Relaxed structures: FeMn

The amount of Ni in FeMn was varied, by putting it in place of one Mn atom in cells of 32, 16 and 8 atoms. In each cell the atoms and the lattice relaxed.

FeMn (Pm-3m), spin-polarized, relaxed in LAK (VASP) (doubtful):
{"group": "Pm-3m", "cell": {"a": 3.064}, "sites": [["Fe", "1a", 0, 0, 0], ["Mn", "1b", 0.5, 0.5, 0.5]]}

Ni substituting for Mn in FeMn (Pm-3m), 6.25% Ni, spin-polarized, relaxed in PBEsol (Quantum ESPRESSO):
{"group": "Fm-3m", "cell": {"a": 11.093}, "sites": [["Fe", "32f", 0.1249, 0.1249, 0.1249], ["Fe", "32f", 0.1258, 0.1258, 0.3742], ["Mn", "4a", 0, 0, 0], ["Mn", "8c", 0.25, 0.25, 0.25], ["Mn", "24d", 0, 0.25, 0.25], ["Mn", "24e", 0, 0, 0.2505], ["Ni", "4b", 0, 0, 0.5]]}

Ni substituting for Mn in FeMn (Pm-3m), 12.5% Ni, spin-polarized, relaxed in PBEsol (Quantum ESPRESSO):
{"group": "Pm-3m", "cell": {"a": 5.556}, "sites": [["Fe", "8g", 0.2513, 0.2513, 0.2513], ["Mn", "1b", 0.5, 0.5, 0.5], ["Mn", "3c", 0, 0.5, 0.5], ["Mn", "3d", 0, 0, 0.5], ["Ni", "1a", 0, 0, 0]]}

Ni substituting for Mn in FeMn (Pm-3m), 25% Ni, spin-polarized, relaxed in PBEsol (Quantum ESPRESSO):
{"group": "Im-3m", "cell": {"a": 5.562}, "sites": [["Fe", "8c", 0.25, 0.25, 0.25], ["Mn", "6b", 0, 0, 0.5], ["Ni", "2a", 0, 0, 0]]}

Ni substituting for Mn in FeMn (Pm-3m), 25% Ni, spin-polarized, relaxed in LAK (VASP) (doubtful):
{"group": "Im-3m", "cell": {"a": 6.015}, "sites": [["Fe", "8c", 0.25, 0.25, 0.25], ["Mn", "6b", 0, 0, 0.5], ["Ni", "2a", 0, 0, 0]]}
